Relaxed structures from a DFT study of P on Nb's site in LiNbO3 (R3c)

They can include metastable forms and reference structures, such as a clean host or a free molecule. Learned potentials proposed many of the starting structures, and made any amorphous part.

A periodic cell (Li38Nb37O114P, charge -1, atomic moments summing to 0.7 μB), relaxed in r2SCAN:
190
Lattice="7.7065 10.3818 4.6279 12.8441 -1.4831 -4.6279 -5.1376 11.8649 -4.6279" pbc="T T T"
Li 7.703 10.379 -8.886
O 8.488 8.881 -7.752
O 6.015 10.454 -7.751
O 8.612 11.808 -7.75
Li 5.207 8.919 -6.938
Li 10.22 8.95 -6.937
Li 7.686 13.272 -6.934
Nb 10.258 5.941 -6.24
Nb 2.584 10.39 -6.24
Nb 10.274 14.811 -6.24
P 7.705 10.382 -5.757
O 12.167 3.029 -5.358
O 6.839 5.768 -5.354
O 11.944 5.758 -5.359
O 1.581 9.023 -5.358
O -0.893 10.195 -5.358
O 12.135 11.938 -5.354
O 4.143 13.439 -5.354
O 9.591 16.364 -5.358
O 11.843 17.922 -5.358
O 9.295 4.568 -5.347
O 4.522 7.518 -5.349
O 9.579 7.485 -5.344
O 11.778 9.057 -5.348
O 6.863 9.167 -5.264
O 4.26 10.208 -5.345
O 9.179 10.26 -5.264
O 7.074 11.72 -5.265
O 1.876 11.912 -5.347
O 9.277 13.452 -5.344
O 6.818 14.571 -5.349
O 11.946 14.666 -5.348
Li 10.281 2.947 -4.616
Li 2.584 7.426 -4.626
Li 7.713 7.439 -4.613
Li 12.826 7.424 -4.626
Li 5.153 11.847 -4.613
Li -0.022 11.869 -4.616
Li 10.252 11.86 -4.613
Li 7.707 16.295 -4.626
Li 12.857 16.33 -4.616
Nb 10.275 -0.042 -3.91
Nb 7.713 4.445 -3.917
Nb 12.83 4.444 -3.917
Nb 0 8.912 -3.917
Nb 5.114 8.918 -3.895
Nb 10.267 8.869 -3.895
Nb 2.56 13.342 -3.917
Nb -2.607 13.366 -3.91
Nb 7.734 13.357 -3.894
Nb 12.841 13.356 -3.917
Nb 10.284 17.787 -3.917
Nb 15.446 17.818 -3.91
O 5.827 1.544 -3.057
O 3.576 3.1 -3.059
O 6.037 4.282 -3.055
O 3.259 6.015 -3.051
O 6.138 7.551 -3.054
O 13.71 8.715 -3.051
O 10.941 10.44 -3.053
O 16.076 10.446 -3.059
O 13.822 11.987 -3.056
O 6.037 13.155 -3.054
O 16.298 13.174 -3.057
O 3.257 14.876 -3.055
O 0.991 16.428 -3.058
O 6.147 16.415 -3.051
O 3.464 17.599 -3.059
O 8.555 -0.178 -3.048
O 10.956 1.537 -3.025
O 8.694 3.075 -3.038
O 13.825 3.093 -3.031
O 11.166 4.265 -3.033
O 8.394 5.986 -3.033
O 13.519 5.993 -3.044
O 0.998 7.541 -3.044
O 11.241 7.522 -3.023
O -1.667 8.726 -3.032
O 3.461 8.75 -3.023
O 8.597 8.72 -3.006
O 0.677 10.443 -3.033
O 5.82 10.441 -3.006
O -1.579 11.988 -3.026
O 3.554 11.983 -3.033
O 8.699 11.985 -3.006
O 0.882 13.179 -3.038
O 11.167 13.177 -3.033
O -1.866 14.925 -3.048
O 8.414 14.873 -3.023
O 13.539 14.891 -3.038
O 11.273 16.437 -3.033
O 16.426 16.397 -3.048
O 8.598 17.61 -3.044
O 13.738 17.619 -3.026
O 10.957 19.325 -3.031
Li 7.698 1.473 -2.31
Li -0.004 5.933 -2.3
Li 5.139 5.938 -2.308
Li 10.269 5.904 -2.281
Li 15.413 5.929 -2.3
Li 2.546 10.401 -2.281
Li 7.705 10.381 -2.266
Li 12.837 10.381 -2.307
Li -0.006 14.843 -2.31
Li 5.14 14.826 -2.307
Li 10.302 14.84 -2.28
Li 15.425 14.829 -2.309
Li 7.707 19.282 -2.3
Nb 10.276 2.919 -1.617
Nb 0.005 2.955 -1.598
Nb 5.14 2.965 -1.606
Nb 2.557 7.407 -1.597
Nb 7.704 7.413 -1.598
Nb 12.855 7.41 -1.597
Nb 17.986 7.425 -1.598
Nb -0.043 11.887 -1.618
Nb 5.136 11.867 -1.598
Nb 10.277 11.864 -1.598
Nb 15.41 11.867 -1.606
Nb 2.566 16.31 -1.606
Nb 7.704 16.327 -1.596
Nb 12.884 16.338 -1.617
Nb 5.124 20.762 -1.598
O 4.171 1.602 -0.761
O 1.708 2.81 -0.776
O 17.261 8.973 -0.775
O 17.076 11.71 -0.762
O 1.87 17.833 -0.762
O 4.147 19.36 -0.777
O 1.903 0.054 -0.725
O 6.827 2.784 -0.74
O 4.455 4.517 -0.739
O 9.618 4.482 -0.734
O 1.581 6.046 -0.722
O 6.71 6.048 -0.734
O 11.86 6.041 -0.731
O 4.242 7.245 -0.734
O 9.381 7.223 -0.723
O 14.523 7.246 -0.722
O 1.87 8.954 -0.731
O 7.021 8.954 -0.716
O 12.154 8.951 -0.733
O 4.132 10.51 -0.723
O 9.285 10.503 -0.716
O 14.41 10.498 -0.739
O 19.55 10.52 -0.725
O 1.639 11.675 -0.734
O 6.811 11.69 -0.716
O 11.957 11.687 -0.733
O 4.45 13.411 -0.734
O 9.604 13.412 -0.722
O 14.725 13.42 -0.739
O 1.565 14.941 -0.739
O 6.72 14.95 -0.734
O 11.859 14.989 -0.734
O 4.253 16.13 -0.739
O 9.387 16.15 -0.731
O 7.013 17.854 -0.722
O 1.663 20.572 -0.725
Li 2.581 4.444 0.012
Li 7.719 4.441 0.002
Li 5.128 8.902 0.023
Li 10.276 8.89 0.023
Li 15.409 8.911 0.013
Li 2.553 13.34 0.002
Li 7.712 13.354 0.023
Li 12.844 13.365 0.003
Li 5.127 17.789 0.013
Nb 5.133 5.929 0.709
Nb 10.282 5.919 0.707
Nb 2.552 10.381 0.707
Nb 7.704 10.381 0.722
Nb 12.846 10.38 0.709
Nb 5.135 14.835 0.709
Nb 10.281 14.845 0.707
O 3.459 5.763 1.588
O 5.815 7.476 1.578
O 10.965 7.46 1.575
O 3.545 9.019 1.575
O 8.698 9.012 1.584
O 13.828 9.013 1.588
O 6.023 10.207 1.584
O 11.167 10.197 1.579
O 8.394 11.925 1.584
O 6.135 13.473 1.579
O 8.606 14.665 1.576
O 5.829 16.368 1.589
Li 7.703 7.398 2.332
Li 5.123 11.876 2.333
Li 10.289 11.872 2.33

A periodic cell (Li38Nb37O114P, charge +1, atomic moments summing to 0.8 μB), relaxed in r2SCAN:
190
Lattice="7.7065 10.3818 4.6279 12.8441 -1.4831 -4.6279 -5.1376 11.8649 -4.6279" pbc="T T T"
Li 7.83 10.334 -9.056
O 8.486 8.844 -7.914
O 8.6 11.913 -7.866
O 6.393 10.577 -7.393
Li 10.089 9.009 -6.959
Li 5.187 8.874 -6.923
Li 7.736 13.403 -6.918
Nb 10.261 5.964 -6.258
Nb 2.562 10.363 -6.226
Nb 10.276 14.833 -6.233
O 8.762 10.539 -6.028
P 7.223 10.568 -6.037
O 12.169 3.017 -5.352
O 6.845 5.773 -5.352
O 4.515 7.511 -5.351
O 9.56 7.562 -5.397
O 11.737 9.079 -5.364
O -0.876 10.188 -5.367
O 1.888 11.925 -5.369
O 12.137 11.928 -5.359
O 4.121 13.477 -5.358
O 9.233 13.476 -5.391
O 6.805 14.63 -5.354
O 9.604 16.375 -5.35
O 9.299 4.597 -5.343
O 11.93 5.78 -5.345
O 1.582 9.008 -5.349
O 6.737 9.269 -5.348
O 4.226 10.219 -5.317
O 6.803 11.864 -5.323
O 11.944 14.652 -5.34
O 11.861 17.905 -5.347
Li 7.686 7.544 -4.681
Li 0.02 11.843 -4.654
Li 10.202 11.892 -4.672
Li 10.282 3.002 -4.623
Li 2.575 7.407 -4.622
Li 12.871 7.424 -4.637
Li 7.716 16.311 -4.614
Li 12.852 16.307 -4.616
Li 5.031 11.903 -4.543
Nb -2.432 13.381 -3.981
Nb 10.316 0.063 -3.947
Nb 7.739 4.48 -3.925
Nb 12.834 4.462 -3.92
Nb 10.311 8.77 -3.884
Nb -0.016 8.911 -3.91
Nb 5.098 8.937 -3.893
Nb 2.547 13.35 -3.92
Nb 7.684 13.364 -3.913
Nb 12.848 13.35 -3.919
Nb 15.434 17.748 -3.948
Nb 10.307 17.781 -3.895
O 10.883 10.436 -3.153
O 5.828 1.548 -3.079
O 3.573 3.085 -3.071
O 6.043 4.293 -3.059
O 3.25 6.005 -3.054
O 6.158 7.57 -3.094
O 8.584 8.747 -3.093
O 13.706 8.706 -3.058
O 8.683 11.966 -3.101
O 11.167 13.166 -3.058
O 3.251 14.882 -3.057
O 0.999 16.427 -3.075
O 3.471 17.601 -3.061
O 8.703 -0.214 -3.012
O 10.99 1.558 -3.034
O 8.711 3.089 -3.05
O 13.852 3.116 -3.048
O 11.17 4.268 -3.036
O 8.423 5.993 -3.032
O 13.53 5.999 -3.032
O 0.987 7.547 -3.037
O 11.244 7.476 -2.992
O -1.684 8.736 -3.037
O 3.445 8.745 -3.023
O 0.672 10.446 -3.022
O 16.11 10.426 -3.017
O 5.796 10.453 -2.992
O -1.592 11.99 -3.041
O 3.545 12.004 -3.031
O 13.851 11.983 -3.025
O 0.863 13.17 -3.046
O 6.018 13.182 -3.021
O 16.332 13.155 -3.016
O -1.826 14.913 -3.046
O 8.391 14.862 -3.032
O 13.544 14.874 -3.033
O 6.143 16.433 -3.042
O 11.279 16.417 -3.027
O 16.433 16.367 -3.049
O 8.617 17.61 -3.035
O 13.735 17.613 -3.03
O 10.993 19.322 -3.014
Li 7.72 1.474 -2.307
Li 0.008 5.931 -2.306
Li 15.437 5.918 -2.292
Li 5.142 5.97 -2.331
Li 2.553 10.4 -2.279
Li 7.699 10.386 -2.323
Li 12.813 10.37 -2.34
Li 0.018 14.849 -2.29
Li 5.133 14.84 -2.293
Li 10.294 14.823 -2.293
Li 15.434 14.813 -2.305
Li 7.718 19.287 -2.305
Li 10.275 5.89 -2.241
Nb 5.169 3.012 -1.658
Nb 0.014 2.957 -1.6
Nb 10.258 2.969 -1.596
Nb 2.557 7.413 -1.601
Nb 7.71 7.433 -1.62
Nb 12.909 7.4 -1.566
Nb 18.019 7.389 -1.593
Nb -0.007 11.883 -1.602
Nb 5.139 11.874 -1.577
Nb 10.264 11.851 -1.642
Nb 15.405 11.856 -1.608
Nb 2.576 16.296 -1.614
Nb 7.702 16.323 -1.597
Nb 12.882 16.336 -1.609
Nb 5.129 20.735 -1.6
O 4.17 1.611 -0.772
O 4.455 4.517 -0.755
O 6.711 6.073 -0.758
O 11.952 11.645 -0.786
O 9.607 13.391 -0.75
O 1.851 17.82 -0.787
O 4.167 19.311 -0.822
O 1.703 20.547 -0.765
O 1.932 0.05 -0.744
O 1.703 2.807 -0.743
O 6.812 2.797 -0.745
O 9.602 4.517 -0.735
O 11.877 6.047 -0.723
O 1.563 6.055 -0.733
O 4.24 7.244 -0.739
O 9.384 7.244 -0.737
O 14.564 7.258 -0.696
O 12.175 8.95 -0.748
O 1.886 8.96 -0.717
O 7.024 8.968 -0.739
O 4.123 10.516 -0.706
O 9.276 10.499 -0.749
O 14.459 10.491 -0.72
O 19.606 10.47 -0.688
O 1.641 11.687 -0.703
O 6.813 11.7 -0.712
O 17.119 11.652 -0.67
O 4.448 13.413 -0.703
O 14.76 13.401 -0.727
O 1.567 14.933 -0.738
O 6.724 14.95 -0.713
O 11.867 14.974 -0.731
O 4.249 16.119 -0.726
O 9.387 16.131 -0.736
O 7.022 17.849 -0.714
O 17.39 8.916 -0.626
Li 2.567 4.477 0.011
Li 7.711 4.465 0.005
Li 5.139 8.9 0.014
Li 10.284 8.902 0.01
Li 15.474 8.897 0.047
Li 2.573 13.35 0.02
Li 7.726 13.345 0.018
Li 12.845 13.343 -0.033
Li 5.137 17.772 -0.005
Nb 5.141 5.927 0.699
Nb 10.288 5.942 0.713
Nb 2.572 10.368 0.73
Nb 7.71 10.375 0.712
Nb 12.842 10.377 0.697
Nb 5.156 14.833 0.722
Nb 10.286 14.838 0.695
O 3.469 5.756 1.587
O 5.823 7.474 1.565
O 10.99 7.48 1.557
O 3.554 9.023 1.616
O 8.715 9.016 1.57
O 13.871 9.03 1.576
O 6.029 10.2 1.588
O 11.183 10.192 1.57
O 8.397 11.919 1.584
O 6.137 13.462 1.612
O 8.614 14.639 1.584
O 5.834 16.377 1.608
Li 7.716 7.398 2.304
Li 5.158 11.845 2.297
Li 10.284 11.846 2.286

A periodic cell (Li38Nb37O114P, charge +3, atomic moments summing to 0.8 μB), relaxed in r2SCAN:
190
Lattice="7.7065 10.3818 4.6279 12.8441 -1.4831 -4.6279 -5.1376 11.8649 -4.6279" pbc="T T T"
O 8.701 8.817 -8.136
O 8.626 11.67 -7.647
O 6.207 10.54 -7.488
Li 5.071 8.865 -6.961
Li 10.275 8.877 -7.048
Li 7.707 13.388 -6.925
O 8.597 10.657 -6.568
Nb 10.277 5.972 -6.26
Nb 2.559 10.381 -6.241
P 7.014 10.6 -6.181
Nb 10.246 14.832 -6.249
O 12.152 3.033 -5.356
O 6.832 5.785 -5.355
O 4.517 7.53 -5.367
O 9.564 7.596 -5.432
O 11.724 9.086 -5.372
O 6.844 9.308 -5.406
O -0.89 10.212 -5.359
O 4.248 10.22 -5.357
O 1.888 11.935 -5.36
O 6.774 11.882 -5.413
O 12.139 11.948 -5.353
O 4.113 13.488 -5.356
O 9.233 13.45 -5.397
O 6.81 14.625 -5.364
O 11.935 14.647 -5.359
O 11.846 17.908 -5.354
O 9.279 4.614 -5.35
O 11.919 5.791 -5.337
O 1.583 9.024 -5.345
O 9.59 16.361 -5.342
Li 7.694 7.547 -4.676
Li 12.774 16.288 -4.674
Li 10.277 3.048 -4.635
Li 2.576 7.396 -4.637
Li 12.898 7.423 -4.643
Li -5.058 11.8 -4.604
Li 0.056 11.823 -4.65
Li 7.693 16.324 -4.617
Li 5.022 11.922 -4.523
Li 10.311 12.019 -4.533
Nb -2.363 13.388 -4.053
Nb 10.194 0.148 -4.037
Nb 15.344 17.624 -4.015
Nb 7.749 4.491 -3.937
Nb 12.827 4.459 -3.911
Nb 10.332 8.755 -3.873
Nb 0.013 8.908 -3.92
Nb 5.078 8.948 -3.9
Nb 2.533 13.346 -3.932
Nb 7.69 13.386 -3.919
Nb 12.837 13.401 -3.94
Nb 10.287 17.785 -3.907
O 10.876 10.438 -3.156
O 5.812 1.557 -3.087
O 8.7 3.099 -3.053
O 6.033 4.307 -3.058
O 3.243 6.014 -3.06
O 6.169 7.599 -3.121
O -1.678 8.701 -3.057
O 8.596 8.742 -3.104
O 13.691 8.7 -3.065
O 8.691 11.968 -3.125
O 11.169 13.186 -3.062
O -1.859 14.907 -3.054
O 3.25 14.898 -3.053
O 13.54 14.927 -3.056
O 0.996 16.449 -3.076
O 3.464 17.628 -3.05
O 8.628 -0.183 -3.036
O 10.967 1.552 -3.044
O 3.551 3.086 -3.049
O 13.833 3.094 -3.041
O 11.159 4.273 -3.038
O 8.415 5.996 -3.031
O 13.532 5.986 -3.026
O 11.247 7.448 -2.986
O 0.99 7.543 -3.039
O 3.451 8.755 -3.022
O 16.083 10.441 -3.037
O 0.656 10.455 -3.031
O 5.793 10.473 -3.024
O -1.615 11.994 -3.036
O 3.533 12.016 -3.036
O 13.823 11.997 -3.043
O 0.857 13.185 -3.046
O 6.019 13.177 -3.048
O 16.302 13.173 -3.045
O 8.389 14.862 -3.025
O 6.141 16.437 -3.04
O 11.3 16.442 -3.032
O 16.387 16.378 -3.05
O 8.611 17.604 -3.034
O 13.772 17.697 -2.992
O 10.951 19.34 -3.027
Li 7.697 10.388 -2.354
Li 12.785 10.365 -2.356
Li 7.694 1.49 -2.308
Li -0.008 5.925 -2.304
Li 15.434 5.921 -2.308
Li 5.139 6.01 -2.342
Li 2.543 10.405 -2.267
Li 5.154 14.827 -2.309
Li 10.283 14.838 -2.28
Li 15.427 14.816 -2.292
Li 0.006 14.876 -2.298
Li 7.704 19.281 -2.314
Li 10.263 5.883 -2.223
Nb 5.188 3.063 -1.686
Nb 15.324 11.882 -1.662
Nb 2.604 16.265 -1.661
Nb -0.02 2.954 -1.583
Nb 10.256 2.968 -1.6
Nb 2.548 7.404 -1.595
Nb 7.706 7.445 -1.623
Nb 12.898 7.401 -1.57
Nb 17.984 7.41 -1.599
Nb -0.021 11.9 -1.601
Nb 5.138 11.881 -1.585
Nb 10.25 11.852 -1.633
Nb 7.693 16.33 -1.591
Nb 12.855 16.32 -1.584
Nb 5.15 20.794 -1.62
O 1.926 0.125 -0.807
O 4.208 1.603 -0.754
O 6.694 6.089 -0.77
O 11.942 11.65 -0.794
O 1.851 17.847 -0.789
O 4.153 19.387 -0.757
O 1.662 20.568 -0.753
O 6.809 2.808 -0.75
O 4.437 4.513 -0.745
O 9.602 4.513 -0.725
O 1.555 6.058 -0.723
O 11.868 6.055 -0.709
O 4.237 7.246 -0.747
O 9.373 7.244 -0.733
O 14.554 7.249 -0.702
O 12.169 8.948 -0.748
O 17.329 8.947 -0.669
O 1.88 8.966 -0.734
O 7.017 8.98 -0.748
O 4.116 10.532 -0.718
O 9.268 10.508 -0.745
O 14.441 10.499 -0.73
O 19.574 10.472 -0.682
O 1.625 11.693 -0.711
O 6.807 11.714 -0.718
O 17.085 11.717 -0.72
O 4.452 13.435 -0.728
O 9.605 13.399 -0.744
O 14.733 13.42 -0.743
O 1.567 14.964 -0.743
O 6.713 14.963 -0.708
O 11.87 14.973 -0.711
O 9.384 16.126 -0.735
O 4.24 16.154 -0.731
O 7.025 17.866 -0.726
O 1.631 2.792 -0.636
Li 2.547 4.482 0.022
Li 7.7 4.489 -0.021
Li 5.13 8.909 0
Li 10.268 8.905 -0.001
Li 15.432 8.888 0.032
Li 7.716 13.348 0.016
Li 12.824 13.332 -0.031
Li 2.575 13.352 -0.014
Li 5.165 17.802 0.01
Nb 5.128 5.945 0.699
Nb 10.286 5.947 0.715
Nb 2.557 10.373 0.72
Nb 7.69 10.386 0.711
Nb 12.847 10.385 0.686
Nb 5.139 14.836 0.722
Nb 10.257 14.838 0.715
O 3.455 5.753 1.585
O 5.805 7.485 1.568
O 10.964 7.483 1.586
O 3.537 9.025 1.597
O 8.694 9.031 1.575
O 13.844 9.033 1.587
O 6.011 10.207 1.577
O 11.169 10.194 1.553
O 8.372 11.937 1.588
O 6.112 13.475 1.619
O 8.602 14.643 1.607
O 5.809 16.387 1.61
Li 5.119 11.847 2.242
Li 10.26 11.848 2.221
Li 7.693 7.433 2.259

A periodic cell (Li16Nb15O48P), relaxed in r2SCAN:
80
Lattice="-5.1376 -8.8986 0 -10.2753 0 0 -5.1376 -2.9662 -9.2559" pbc="T T T"
Li -15.421 -11.831 -9.228
Li -17.971 -7.421 -9.225
Li -12.875 -7.41 -9.226
Li -5.153 -2.947 -9.177
Nb -18.057 -10.404 -8.49
Nb -12.795 -10.406 -8.493
Nb -10.284 -5.92 -8.512
Nb -15.417 -5.844 -8.491
O -12.176 -8.822 -7.666
O -6.83 -6.114 -7.67
O -11.853 -2.834 -7.665
O -14.496 -10.573 -7.648
O -17.342 -8.851 -7.643
O -9.316 -7.296 -7.63
O -14.437 -7.244 -7.639
O -11.965 -6.082 -7.636
O -9.583 -4.392 -7.634
O -9.391 -10.738 -7.476
O -14.907 -4.283 -7.47
O -6.564 -2.738 -7.481
Li -10.311 -8.998 -6.86
Li -15.427 -8.889 -6.929
Li -12.923 -4.377 -6.863
Li -7.609 -4.397 -6.865
Nb -12.866 -7.412 -6.225
Nb -7.709 -7.408 -6.224
P -5.148 -2.959 -6.218
Nb -10.288 -2.943 -6.225
O -10.819 -10.507 -5.444
O -16.121 -10.308 -5.353
O -13.845 -8.787 -5.353
O -11.183 -7.651 -5.355
O -8.347 -5.83 -5.36
O -11.338 -4.287 -5.365
O -6.055 -4.093 -5.438
O -13.989 -3.171 -5.439
O -8.687 -8.763 -5.317
O -16.309 -7.572 -5.345
O -13.547 -5.89 -5.319
O -8.629 -3.116 -5.316
Li -12.744 -10.404 -4.716
Li -5.171 -5.82 -4.7
Li -2.645 -1.529 -4.69
Li -10.29 -5.917 -4.585
Nb -15.419 -8.886 -3.893
Nb -10.268 -8.932 -3.939
Nb -12.906 -4.422 -3.942
Nb -7.68 -4.4 -3.938
O -11.97 -9.117 -3.088
O -6.686 -5.789 -3.081
O -12.206 -2.869 -3.083
O -6.821 -9.052 -3.011
O -14.721 -7.366 -2.999
O -9.645 -7.389 -3.023
O -11.88 -5.736 -3.023
O -9.336 -4.635 -3.028
O -4.264 -4.619 -3
O -7.031 -2.896 -2.992
O -9.324 -1.359 -2.994
O -4.158 -1.357 -2.992
Li -12.832 -7.397 -2.297
Li -7.728 -7.39 -2.293
Li -10.288 -2.981 -2.301
Li -5.146 -2.955 -2.283
Nb -10.288 -5.918 -1.564
Nb -5.162 -5.919 -1.596
Nb -7.711 -1.458 -1.599
Nb -2.575 -1.483 -1.595
O -8.364 -8.857 -0.655
O -13.544 -8.818 -0.696
O -11.307 -7.259 -0.697
O -6.148 -7.298 -0.7
O -8.617 -6.135 -0.69
O -10.934 -4.365 -0.694
O -5.846 -4.387 -0.706
O -3.562 -2.843 -0.708
O -11.173 -1.645 -0.687
O -6.043 -1.639 -0.703
O -13.798 -6.117 -0.643
O -8.703 -2.782 -0.646

A periodic cell (Li16Nb15O48P, charge +2), relaxed in r2SCAN:
80
Lattice="-5.1376 -8.8986 0 -10.2753 0 0 -5.1376 -2.9662 -9.2559" pbc="T T T"
Li -7.717 -7.442 -9.143
Li -5.242 -3.077 -9.133
Li -10.312 -2.999 -9.123
Nb -12.982 -10.074 -8.59
Nb -18.084 -10.451 -8.473
Nb -15.322 -5.945 -8.531
Nb -10.258 -5.902 -8.508
O -7.312 -3.11 -8.457
O -14.57 -4.493 -7.828
O -14.341 -7.378 -7.676
O -6.762 -6.14 -7.652
O -14.569 -10.475 -7.64
O -17.438 -8.913 -7.584
O -9.286 -7.247 -7.585
O -11.938 -6.129 -7.645
O -9.646 -4.342 -7.624
O -11.9 -2.821 -7.595
O -12.048 -8.872 -7.526
O -9.605 -10.813 -7.367
Li -12.863 -4.461 -6.982
Li -15.468 -8.862 -6.874
Li -7.536 -4.392 -6.939
Li -10.229 -8.84 -6.788
Nb -12.836 -7.391 -6.197
Nb -7.661 -7.331 -6.22
Nb -10.258 -2.925 -6.188
P -4.913 -2.595 -5.96
O -5.912 -3.732 -5.919
O -13.557 -5.795 -5.362
O -8.254 -5.712 -5.369
O -16.08 -10.279 -5.319
O -10.764 -10.287 -5.267
O -13.792 -8.736 -5.296
O -16.27 -7.576 -5.339
O -11.17 -7.547 -5.273
O -11.291 -4.277 -5.333
O -8.567 -3.067 -5.337
O -13.843 -2.951 -5.284
O -8.668 -8.641 -5.248
Li -10.228 -5.886 -4.721
Li -12.732 -10.353 -4.611
Li -7.655 -10.257 -4.644
Li -5.145 -5.933 -4.588
Nb -12.895 -4.493 -3.966
Nb -15.399 -8.87 -3.875
Nb -7.791 -4.344 -3.879
Nb -10.231 -8.807 -3.826
O -6.656 -5.685 -3.131
O -12.118 -2.917 -3.085
O -6.98 -2.824 -3.067
O -6.794 -9.06 -2.979
O -11.923 -9.011 -2.984
O -14.745 -7.293 -3.019
O -9.536 -7.265 -2.966
O -11.907 -5.81 -2.999
O -9.392 -4.575 -3
O -4.234 -4.556 -3.024
O -9.254 -1.321 -3.016
O -4.117 -1.233 -2.854
Li -7.611 -7.324 -2.442
Li -12.937 -7.444 -2.271
Li -10.198 -2.93 -2.267
Li -5.163 -2.911 -2.263
Nb -2.454 -1.696 -1.694
Nb -10.428 -5.949 -1.583
Nb -5.165 -5.887 -1.579
Nb -7.696 -1.461 -1.586
O -8.667 -2.887 -0.809
O -11.093 -1.746 -0.786
O -13.571 -8.827 -0.666
O -6.229 -7.195 -0.742
O -8.644 -6.037 -0.715
O -11.009 -4.42 -0.729
O -5.823 -4.333 -0.713
O -3.527 -2.875 -0.686
O -6.03 -1.628 -0.685
O -11.332 -7.288 -0.599
O -13.824 -6.142 -0.6
O -8.21 -8.992 -0.399
Li -7.661 -4.292 -0.011

A periodic cell (Li16Nb15O48P, charge +4), relaxed in r2SCAN:
80
Lattice="-5.1376 -8.8986 0 -10.2753 0 0 -5.1376 -2.9662 -9.2559" pbc="T T T"
Li -12.873 -7.239 -9.151
Li -10.168 -3.097 -9.188
Li -7.765 -7.378 -9.09
Nb -17.665 -10.38 -8.63
Nb -12.955 -10.139 -8.518
O -9.328 -9.862 -8.54
Nb -15.457 -5.868 -8.505
Nb -10.306 -5.926 -8.509
O -7.378 -3.174 -8.486
O -14.576 -10.476 -7.615
O -17.249 -8.83 -7.627
O -12.123 -8.751 -7.59
O -9.268 -7.252 -7.627
O -14.42 -7.155 -7.613
O -11.96 -6.079 -7.592
O -6.807 -6.107 -7.608
O -9.686 -4.364 -7.629
O -11.919 -2.87 -7.554
O -14.918 -4.145 -7.473
Li -10.236 -9.052 -6.98
Li -7.833 -4.499 -7.016
Li -12.851 -4.452 -6.897
Li -15.415 -8.798 -6.819
O -10.826 -10.936 -6.426
Nb -12.803 -7.416 -6.173
Nb -7.75 -7.446 -6.201
Nb -10.31 -2.946 -6.177
P -5.04 -3.369 -6.123
O -8.8 -8.861 -5.38
O -5.995 -4.329 -5.367
O -13.974 -3.207 -5.351
O -8.557 -3.132 -5.381
O -16.12 -10.335 -5.283
O -13.859 -8.731 -5.339
O -16.361 -7.627 -5.302
O -13.547 -5.856 -5.293
O -8.377 -5.866 -5.348
O -11.313 -4.299 -5.3
O -11.156 -7.626 -5.249
Li -10.264 -5.874 -4.778
Li -2.671 -1.568 -4.763
Li -15.453 -6.027 -4.652
Li -12.935 -10.323 -4.561
Nb -7.711 -4.349 -4.002
Nb -15.45 -8.881 -3.859
Nb -12.901 -4.559 -3.914
Nb -10.141 -8.773 -3.815
O -11.87 -9.158 -3.138
O -6.749 -5.796 -3.091
O -12.123 -2.951 -3.087
O -6.998 -2.914 -3.054
O -6.82 -9.072 -2.951
O -14.768 -7.324 -2.989
O -11.872 -5.844 -2.955
O -9.367 -4.594 -3.016
O -9.225 -1.323 -3.041
O -4.101 -1.335 -2.97
O -9.486 -7.33 -2.894
O -4.213 -4.616 -2.897
Li -12.873 -7.533 -2.418
Li -7.629 -7.431 -2.326
Li -10.177 -2.858 -2.329
Li -5.141 -2.914 -2.251
Nb -5.386 -5.867 -1.682
Nb -2.473 -1.715 -1.718
Nb -10.276 -5.763 -1.64
Nb -7.666 -1.463 -1.59
O -13.414 -8.78 -0.761
O -6.295 -7.233 -0.769
O -11.09 -1.697 -0.781
O -11.167 -7.28 -0.728
O -5.902 -4.354 -0.696
O -3.538 -2.875 -0.69
O -5.984 -1.658 -0.724
O -8.647 -6.031 -0.625
O -10.976 -4.352 -0.627
O -8.692 -2.749 -0.639
O -13.931 -6.13 -0.474
O -8.251 -9.002 -0.439
Li -5.145 -8.765 -0.115
